Relaxed structures: CuZn5O6

Shear strain was applied to CuZn5O6 between [11-20] and [0001]. The strain is the decrease of the right angle between them, in hundredths of a radian. Only the atoms relaxed in the strained cells.

CuZn5O6 (P3m1), +0.75% shear strain between [11-20] and [0001], spin-polarized, relaxed in PBEsol (VASP):
12
Lattice="1.6126 0.006 2.793 1.6126 0.006 -2.793 0.0587 15.6509 0" pbc="T T T"
Zn 3.234 2.61 0
O 0.02 4.584 0
Zn 3.251 7.848 0
O 3.261 9.833 0
Cu 3.271 13.028 0
O 0.062 15.019 0
O 1.624 1.975 0.931
Zn 1.63 5.223 0.931
O 1.641 7.209 0.931
Zn 1.646 10.471 0.931
O 1.661 12.457 0.931
Zn 1.672 15.635 0.931

CuZn5O6 (P3m1), +1.5% shear strain between [11-20] and [0001], spin-polarized, relaxed in PBEsol (VASP):
12
Lattice="1.6126 0.0121 2.793 1.6126 0.0121 -2.793 0.1174 15.6509 0" pbc="T T T"
Zn 3.243 2.622 0
O 0.04 4.584 0
Zn 3.278 7.861 0
O 3.297 9.845 0
Cu 3.317 13.04 0.001
O 0.124 15.019 0
O 1.635 1.981 0.931
Zn 1.648 5.229 0.931
O 1.669 7.215 0.931
Zn 1.68 10.477 0.931
O 1.708 12.463 0.931
Zn 1.732 15.641 0.931

CuZn5O6 (P3m1), +2.25% shear strain between [11-20] and [0001], spin-polarized, relaxed in PBEsol (VASP):
12
Lattice="1.6126 0.0181 2.793 1.6126 0.0181 -2.793 0.1761 15.6509 0" pbc="T T T"
Zn 3.254 2.634 0
O 0.06 4.584 0
Zn 3.302 7.873 0
O 3.329 9.858 0
Cu 3.362 13.052 0.001
O 0.19 15.019 -0.001
O 1.648 1.987 0.931
Zn 1.666 5.236 0.931
O 1.696 7.221 0.931
Zn 1.709 10.483 0.93
O 1.755 12.469 0.932
Zn 1.796 15.647 0.93
